Relaxed structures: BaGeP2

One point defect at a time was put into BaGeP2: P vacancy; Ge-on-P antisite; Ge vacancy. The perfect cell has 32 atoms. Its lattice was held, and the atoms relaxed.

BaGeP2 (I-42d), relaxed in PBEsol:
{"group": "I-42d", "cell": {"a": 7.184, "c": 7.754}, "sites": [["Ba", "4a", 0, 0, 0], ["Ge", "4b", 0, 0, 0.5], ["P", "8d", 0.1575, 0.75, 0.625]]}

A neutral P vacancy in BaGeP2 (I-42d), 32-atom cell, relaxed in r2SCAN:
{"group": "C2", "cell": {"a": 14.428, "b": 14.428, "c": 10.766, "beta": 132.07}, "sites": [["Ba", "4c", 0.1817, 0.4343, 0.6115], ["Ba", "4c", 0.1825, 0.9383, 0.6235], ["Ba", "4c", 0.1861, 0.1789, 0.1223], ["Ba", "4c", 0.1861, 0.692, 0.1232], ["Ge", "4c", 0.0604, 0.6888, 0.3695], ["Ge", "4c", 0.0612, 0.4347, 0.8787], ["Ge", "4c", 0.0613, 0.1881, 0.3716], ["Ge", "4c", 0.0836, 0.9424, 0.912], ["P", "2a", 0, 0.5164, 0], ["P", "2b", 0, 0.2638, 0.5], ["P", "2b", 0, 0.7617, 0.5], ["P", "4c", 0.0666, 0.8183, 0.2375], ["P", "4c", 0.074, 0.5585, 0.747], ["P", "4c", 0.0793, 0.0649, 0.7556], ["P", "4c", 0.0823, 0.3121, 0.2524], ["P", "4c", 0.2495, 0.1119, 0.4973], ["P", "4c", 0.2499, 0.8578, 0.9755]]}

A neutral P vacancy in BaGeP2 (I-42d), 32-atom cell, relaxed in PBEsol:
{"group": "C2", "cell": {"a": 14.368, "b": 14.368, "c": 10.57, "beta": 132.81}, "sites": [["Ba", "4c", 0.1807, 0.4343, 0.6108], ["Ba", "4c", 0.1811, 0.9389, 0.6191], ["Ba", "4c", 0.1862, 0.1793, 0.123], ["Ba", "4c", 0.1875, 0.6913, 0.1242], ["Ge", "4c", 0.06, 0.6902, 0.3672], ["Ge", "4c", 0.0601, 0.1874, 0.3701], ["Ge", "4c", 0.0631, 0.4338, 0.8807], ["Ge", "4c", 0.086, 0.9437, 0.923], ["P", "2a", 0, 0.518, 0], ["P", "2b", 0, 0.2653, 0.5], ["P", "2b", 0, 0.7641, 0.5], ["P", "4c", 0.0675, 0.8193, 0.2335], ["P", "4c", 0.0763, 0.559, 0.7482], ["P", "4c", 0.081, 0.0626, 0.7571], ["P", "4c", 0.0844, 0.3119, 0.2527], ["P", "4c", 0.2454, 0.8559, 0.9689], ["P", "4c", 0.25, 0.1105, 0.497]]}

A neutral Ge-on-P antisite in BaGeP2 (I-42d), 32-atom cell, relaxed in r2SCAN:
32
Lattice="7.2141 -7.2141 0 -7.2141 -7.2141 0 0 7.2141 -7.9913" pbc="T T T"
Ge 3.619 -3.536 -7.93
Ge 2.392 -5.411 -6.992
P -2.474 -1.878 -6.985
P 4.74 -1.729 -6.999
P 2.483 1.804 -6.992
Ge -3.595 -0.071 -6.055
Ge 3.607 0.029 -5.982
Ba -0.022 3.6 -5.99
Ba -0.028 -3.574 -5.915
P -1.812 -6.098 -4.961
P -5.409 -1.141 -4.986
P 1.83 -1.097 -4.973
P -1.817 1.069 -5.011
Ge 0.009 -7.221 -4.016
Ba -3.611 -3.597 -3.968
Ba 3.627 -3.603 -3.983
Ge 0.017 0.006 -3.999
P -1.089 -9.018 -2.997
P -6.099 -5.41 -2.971
P 1.115 -5.411 -3.023
P -1.085 -1.804 -2.997
Ge 0.009 -10.814 -1.977
Ba -3.588 -7.219 -2.011
Ba 3.603 -7.224 -2.026
Ge 0.017 -3.613 -1.995
P 1.805 -9.68 -1.008
P -1.817 -4.676 -0.982
P 5.402 -4.723 -1.032
P 1.83 -2.51 -1.02
Ba -0.028 -0.033 -0.078
Ba -0.022 -7.207 -0.003
Ge 3.607 -3.636 -0.012

A neutral Ge-on-P antisite in BaGeP2 (I-42d), 32-atom cell, relaxed in PBEsol:
32
Lattice="7.1839 -7.1839 0 -7.1839 -7.1839 0 0 7.1839 -7.7541" pbc="T T T"
Ge 3.6 -3.519 -7.687
Ge 2.346 -5.388 -6.785
P -2.432 -1.864 -6.791
P 4.752 -1.728 -6.779
P 2.441 1.796 -6.785
Ge -3.584 -0.073 -5.883
Ge 3.592 0.031 -5.801
Ba -0.024 3.579 -5.807
Ba -0.027 -3.551 -5.744
P -1.818 1.095 -4.864
P -1.799 -6.038 -4.816
P -5.387 -1.172 -4.842
P 1.82 -1.122 -4.824
Ge 0.013 -7.191 -3.902
Ba 3.613 -3.582 -3.864
Ge 0.014 0.012 -3.88
Ba -3.594 -3.582 -3.85
P -1.112 -8.98 -2.908
P -6.037 -5.391 -2.871
P 1.147 -5.385 -2.944
P -1.112 -1.796 -2.908
Ba -3.571 -7.194 -1.951
Ba 3.59 -7.194 -1.966
Ge 0.013 -10.768 -1.914
Ge 0.014 -3.604 -1.936
P 1.797 -9.604 -0.973
P -1.818 -4.687 -0.951
P 5.385 -4.737 -0.999
P 1.82 -2.47 -0.992
Ba -0.027 -0.041 -0.071
Ba -0.024 -7.171 -0.008
Ge 3.592 -3.623 -0.015

A neutral Ge vacancy in BaGeP2 (I-42d), 32-atom cell, relaxed in r2SCAN:
{"group": "I-4", "cell": {"a": 10.202, "c": 15.983}, "sites": [["Ba", "4e", 0, 0, 0.2391], ["Ba", "4f", 0, 0.5, 0.0041], ["Ba", "8g", 0.2354, 0.7631, 0.646], ["Ge", "2a", 0, 0, 0], ["Ge", "2c", 0, 0.5, 0.25], ["Ge", "2d", 0, 0.5, 0.75], ["Ge", "8g", 0.2319, 0.2386, 0.1046], ["P", "8g", 0.0081, 0.1503, 0.5025], ["P", "8g", 0.0125, 0.1923, 0.0772], ["P", "8g", 0.044, 0.6995, 0.819], ["P", "8g", 0.0668, 0.6987, 0.3152]]}

A neutral Ge vacancy in BaGeP2 (I-42d), 32-atom cell, relaxed in PBEsol:
{"group": "I-4", "cell": {"a": 10.16, "c": 15.508}, "sites": [["Ba", "4e", 0, 0, 0.2436], ["Ba", "4f", 0, 0.5, 0.004], ["Ba", "8g", 0.2364, 0.7596, 0.6464], ["Ge", "2a", 0, 0, 0], ["Ge", "2c", 0, 0.5, 0.25], ["Ge", "2d", 0, 0.5, 0.75], ["Ge", "8g", 0.2357, 0.2405, 0.099], ["P", "8g", 0.0068, 0.1523, 0.5017], ["P", "8g", 0.0126, 0.1942, 0.0789], ["P", "8g", 0.0459, 0.7012, 0.8203], ["P", "8g", 0.0621, 0.7005, 0.3188]]}
